Relaxed structures: Cu2B2SSe3

In Cu2B2SSe3, one Cu atom in 8 was replaced by Zn or Ag. All runs used one cell of 32 atoms, in which the atoms and the lattice relaxed.

Cu2B2SSe3 (C2), relaxed in HSE06:
{"group": "C2", "cell": {"a": 10.67, "b": 5.302, "c": 5.204, "beta": 118.15}, "sites": [["B", "4c", 0.1215, 0.4774, 0.3815], ["Cu", "4c", 0.1172, 0.9989, 0.8551], ["S", "2b", 0, 0.294, 0.5], ["Se", "2a", 0, 0.6785, 0], ["Se", "4c", 0.2497, 0.2321, 0.2982]]}

Cu2B2SSe3 (C2), relaxed in HISS:
{"group": "C2", "cell": {"a": 10.634, "b": 5.284, "c": 5.192, "beta": 118.22}, "sites": [["B", "4c", 0.1215, 0.4777, 0.3812], ["Cu", "4c", 0.1177, 0.9985, 0.8555], ["S", "2b", 0, 0.2951, 0.5], ["Se", "2a", 0, 0.678, 0], ["Se", "4c", 0.2495, 0.2319, 0.2992]]}

Zn substituting for Cu in Cu2B2SSe3 (C2), 1 in 8, relaxed in r2SCAN:
32
Lattice="2.4389 5.3322 -4.641 -2.4082 5.256 4.5693 10.6993 0.0313 -0.0292" pbc="T T T"
Cu 11.52 5.353 -4.028
Se 9.743 3.927 -3.317
Se 4.404 6.554 -3.287
B 8.153 5.215 -2.898
S 11.937 6.89 -2.407
S 6.583 4.214 -2.337
B 10.337 2.582 -1.84
B 5.015 5.221 -1.799
B 10.333 7.86 -1.825
Se 3.432 3.885 -1.389
Se 8.764 6.551 -1.41
Cu 6.972 7.97 -0.766
Cu 6.952 2.676 -0.712
Zn 1.524 5.285 -0.716
Se 0.035 8.914 -0.058
Se 5.363 0.982 -0.016
Se 10.697 3.61 -0.034
Se 5.384 6.281 -0.046
Cu 3.746 2.64 0.64
Cu 9.1 5.308 0.6
Cu 3.784 7.95 0.599
Se 7.33 3.879 1.313
Se 2.002 6.54 1.341
B 5.741 5.177 1.707
B 0.356 7.811 1.681
B 0.379 2.488 1.798
S 9.506 6.837 2.213
S 4.164 4.17 2.251
B 2.589 5.142 2.811
Se 0.986 3.865 3.238
Se 6.345 6.534 3.18
Cu -0.805 5.287 3.884

Zn substituting for Cu in Cu2B2SSe3 (C2), 1 in 8, relaxed in PBEsol:
32
Lattice="2.4189 5.2892 -4.592 -2.3889 5.2154 4.5229 10.6469 0.0306 -0.0107" pbc="T T T"
Cu 11.459 5.305 -3.961
Se 9.694 3.895 -3.27
Se 4.382 6.502 -3.262
B 8.108 5.174 -2.852
S 11.868 6.84 -2.376
S 6.546 4.177 -2.305
B 10.28 2.55 -1.801
B 4.985 5.179 -1.777
B 10.277 7.803 -1.794
Se 3.418 3.849 -1.36
Se 8.718 6.499 -1.369
Cu 6.909 2.652 -0.705
Zn 1.525 5.244 -0.714
Cu 6.933 7.906 -0.749
Se 0.037 8.855 -0.057
Se 5.338 0.983 -0.005
Se 10.635 3.583 -0.008
Se 5.36 6.241 -0.036
Cu 3.734 2.62 0.649
Cu 9.059 5.266 0.622
Cu 3.77 7.884 0.608
Se 7.295 3.849 1.301
Se 1.998 6.493 1.329
B 5.714 5.135 1.703
B 0.358 7.749 1.67
B 0.385 2.475 1.773
S 4.147 4.133 2.24
S 9.464 6.776 2.215
B 2.578 5.103 2.787
Se 0.985 3.833 3.218
Se 6.314 6.479 3.173
Cu -0.799 5.239 3.839

Zn substituting for Cu in Cu2B2SSe3 (C2), 1 in 8, relaxed in r2SCAN+D4:
32
Lattice="2.431 5.311 -4.623 -2.4011 5.2344 4.5504 10.6563 0.0304 -0.0343" pbc="T T T"
Cu 11.476 5.33 -4.015
Se 9.706 3.911 -3.31
Se 4.388 6.528 -3.279
B 8.123 5.195 -2.89
S 11.888 6.862 -2.404
S 6.557 4.198 -2.333
B 10.295 2.571 -1.837
B 4.994 5.201 -1.796
B 10.289 7.828 -1.824
Se 3.418 3.87 -1.382
Se 8.729 6.523 -1.406
Cu 6.942 7.937 -0.771
Cu 6.924 2.664 -0.717
Zn 1.523 5.266 -0.716
Se 0.036 8.881 -0.059
Se 5.342 0.981 -0.019
Se 0.001 3.566 -0.004
Se 5.364 6.258 -0.048
Cu 3.731 2.629 0.636
Cu 9.066 5.28 0.595
Cu 3.767 7.911 0.598
Se 7.299 3.863 1.302
Se 1.991 6.512 1.333
B 5.718 5.156 1.697
B 0.354 7.78 1.674
B 0.38 2.478 1.794
S 4.145 4.154 2.238
S 9.466 6.809 2.198
B 2.574 5.12 2.798
Se 0.98 3.846 3.229
Se 6.318 6.507 3.165
Cu -0.806 5.264 3.862

Zn substituting for Cu in Cu2B2SSe3 (C2), 1 in 8, relaxed in HSE06:
32
Lattice="2.4509 5.3644 -4.6701 -2.4275 5.2997 4.6078 10.6235 0.0238 -0.1057" pbc="T T T"
Cu 11.465 5.376 -4.121
Se 9.681 3.946 -3.373
Se 4.38 6.595 -3.301
B 8.115 5.246 -2.968
S 11.862 6.949 -2.483
S 6.546 4.263 -2.394
B 10.278 2.594 -1.917
B 10.267 7.903 -1.895
B 4.983 5.252 -1.837
Se 8.708 6.594 -1.501
Se 3.417 3.914 -1.438
Cu 6.917 8.02 -0.8
Cu 6.915 2.69 -0.749
Zn 1.508 5.32 -0.719
Se 5.321 0.959 -0.056
Se 5.339 6.292 -0.077
Se 0.027 8.949 -0.051
Se 0 3.578 -0.001
Cu 9.036 5.343 0.525
Cu 3.716 2.655 0.612
Cu 3.755 8.002 0.573
Se 7.259 3.908 1.296
Se 1.962 6.585 1.353
B 5.688 5.215 1.677
B 0.342 7.87 1.691
B 0.369 2.507 1.81
S 4.113 4.228 2.232
S 9.418 6.909 2.157
B 2.541 5.181 2.807
Se 6.286 6.579 3.131
Se 0.961 3.896 3.224
Cu -0.831 5.329 3.919

Ag substituting for Cu in Cu2B2SSe3 (C2), 1 in 8, relaxed in r2SCAN:
32
Lattice="2.4351 5.3295 -4.6185 -2.4388 5.3218 4.6077 10.7273 -0.0038 -0.0458" pbc="T T T"
Cu 11.55 5.299 -4.01
Se 9.768 3.888 -3.293
Se 4.376 6.555 -3.274
B 8.193 5.203 -2.874
S 11.887 6.944 -2.465
S 6.61 4.217 -2.334
B 10.346 2.513 -1.814
B 5.013 5.199 -1.793
B 10.334 7.9 -1.82
Se 3.508 3.829 -1.367
Se 8.775 6.569 -1.391
Cu 6.979 2.661 -0.71
Ag 1.593 5.318 -0.708
Cu 6.969 7.981 -0.719
Se 5.384 0.961 0.006
Se 10.631 3.575 -0.045
Se 5.354 6.297 -0.04
Se 0.014 8.959 0
Cu 9.093 5.34 0.641
Cu 3.776 8.006 0.638
Cu 3.755 2.624 0.702
Se 7.291 3.916 1.313
Se 2.006 6.604 1.426
B 0.347 2.548 1.734
B 5.71 5.203 1.717
B 0.395 7.859 1.765
S 4.132 4.205 2.284
S -1.209 6.869 2.309
B 2.557 5.199 2.863
Se 0.956 3.899 3.235
Se 6.311 6.543 3.196
Cu -0.828 5.32 3.923

Ag substituting for Cu in Cu2B2SSe3 (C2), 1 in 8, relaxed in PBEsol:
32
Lattice="2.41 5.2782 -4.5649 -2.4126 5.2714 4.5557 10.6873 -0.0027 -0.0067" pbc="T T T"
Cu 11.498 5.251 -3.921
Se 9.724 3.851 -3.237
Se 4.353 6.492 -3.236
B 8.155 5.154 -2.815
S 11.838 6.87 -2.395
S 6.577 4.17 -2.287
B 10.3 2.489 -1.762
B 4.988 5.15 -1.759
B 10.29 7.825 -1.765
Se 3.487 3.791 -1.331
Se 8.734 6.508 -1.336
Cu 6.946 2.636 -0.683
Ag 1.581 5.261 -0.699
Cu 6.936 7.904 -0.691
Se 5.365 0.964 0.024
Se 10.586 3.551 -0.004
Se 5.335 6.248 -0.019
Se 0.013 8.884 0.001
Cu 3.751 2.598 0.716
Cu 9.066 5.291 0.673
Cu 3.771 7.93 0.653
Se 7.274 3.88 1.317
Se 2.008 6.541 1.406
B 0.357 2.523 1.725
B 5.695 5.154 1.723
B 0.398 7.784 1.749
S 4.125 4.158 2.278
S -1.195 6.797 2.283
B 2.558 5.151 2.842
Se 0.962 3.864 3.218
Se 6.296 6.481 3.2
Cu -0.815 5.269 3.879

Ag substituting for Cu in Cu2B2SSe3 (C2), 1 in 8, relaxed in r2SCAN+D4:
32
Lattice="2.4255 5.3093 -4.5992 -2.4294 5.3015 4.5881 10.6837 -0.004 -0.0464" pbc="T T T"
Cu 11.506 5.279 -3.993
Se 9.73 3.873 -3.281
Se 4.359 6.53 -3.262
B 8.161 5.183 -2.862
S 11.839 6.917 -2.457
S 6.583 4.2 -2.324
B 10.303 2.503 -1.808
B 4.992 5.179 -1.786
B 10.291 7.871 -1.813
Se 3.494 3.813 -1.359
Se 8.739 6.544 -1.384
Cu 6.949 2.651 -0.708
Ag 1.585 5.299 -0.707
Cu 6.939 7.95 -0.717
Se 5.363 0.959 0.006
Se 10.587 3.563 -0.045
Se 5.332 6.275 -0.04
Se 0.013 8.927 0
Cu 9.059 5.318 0.638
Cu 3.763 7.975 0.635
Cu 3.742 2.613 0.7
Se 7.261 3.902 1.305
Se 1.999 6.579 1.419
B 0.347 2.538 1.728
B 5.686 5.183 1.709
B 0.393 7.829 1.757
S 4.114 4.187 2.274
S -1.204 6.841 2.299
B 2.545 5.179 2.85
Se 0.951 3.885 3.223
Se 6.284 6.518 3.183
Cu -0.827 5.3 3.906

Ag substituting for Cu in Cu2B2SSe3 (C2), 1 in 8, relaxed in HSE06:
32
Lattice="2.4496 5.3637 -4.6508 -2.4523 5.3587 4.6436 10.6595 -0.003 -0.1145" pbc="T T T"
Cu 11.502 5.334 -4.11
Se 9.716 3.916 -3.342
Se 4.362 6.6 -3.289
B 8.159 5.24 -2.939
S 11.834 7.001 -2.535
S 6.58 4.271 -2.383
B 10.291 2.535 -1.886
B 10.282 7.949 -1.888
B 4.991 5.238 -1.828
Se 8.737 6.613 -1.477
Se 3.495 3.864 -1.42
Cu 6.938 2.678 -0.744
Ag 1.587 5.351 -0.696
Cu 6.931 8.034 -0.75
Se 10.566 3.577 -0.113
Se 5.322 6.31 -0.071
Se 5.349 0.938 -0.033
Se 0.014 8.989 0.001
Cu 9.031 5.377 0.576
Cu 3.749 8.059 0.608
Cu 3.728 2.645 0.663
Se 7.231 3.94 1.3
Se 1.975 6.649 1.44
B 0.34 2.564 1.742
B 5.666 5.239 1.688
B 0.378 7.916 1.767
S 4.093 4.259 2.267
S -1.216 6.942 2.328
B 2.522 5.236 2.857
Se 6.262 6.591 3.146
Se 0.939 3.927 3.216
Cu -0.847 5.356 3.959

Ag substituting for Cu in Cu2B2SSe3 (C2), 1 in 8, relaxed in HISS:
32
Lattice="2.4443 5.3447 -4.6405 -2.4466 5.3403 4.6342 10.6227 -0.0025 -0.1211" pbc="T T T"
Cu 11.463 5.316 -4.113
Se 9.684 3.903 -3.333
Se 4.349 6.578 -3.277
B 8.133 5.222 -2.937
S 11.796 6.979 -2.533
S 6.559 4.259 -2.381
B 10.256 2.526 -1.887
B 10.248 7.921 -1.888
B 4.974 5.221 -1.826
Se 8.71 6.591 -1.486
Se 3.482 3.854 -1.427
Cu 6.918 2.668 -0.739
Ag 1.583 5.333 -0.684
Cu 6.911 8.007 -0.744
Se 10.531 3.558 -0.119
Se 5.304 6.282 -0.074
Se 5.329 0.929 -0.036
Se 0.014 8.951 0.001
Cu 3.711 2.639 0.649
Cu 8.998 5.358 0.562
Cu 3.732 8.03 0.597
Se 7.204 3.927 1.298
Se 1.966 6.627 1.444
B 0.339 2.555 1.738
B 5.647 5.221 1.679
B 0.376 7.889 1.761
S 4.077 4.247 2.259
S -1.213 6.921 2.323
B 2.512 5.218 2.85
Se 6.241 6.569 3.128
Se 0.936 3.914 3.201
Cu -0.843 5.337 3.957
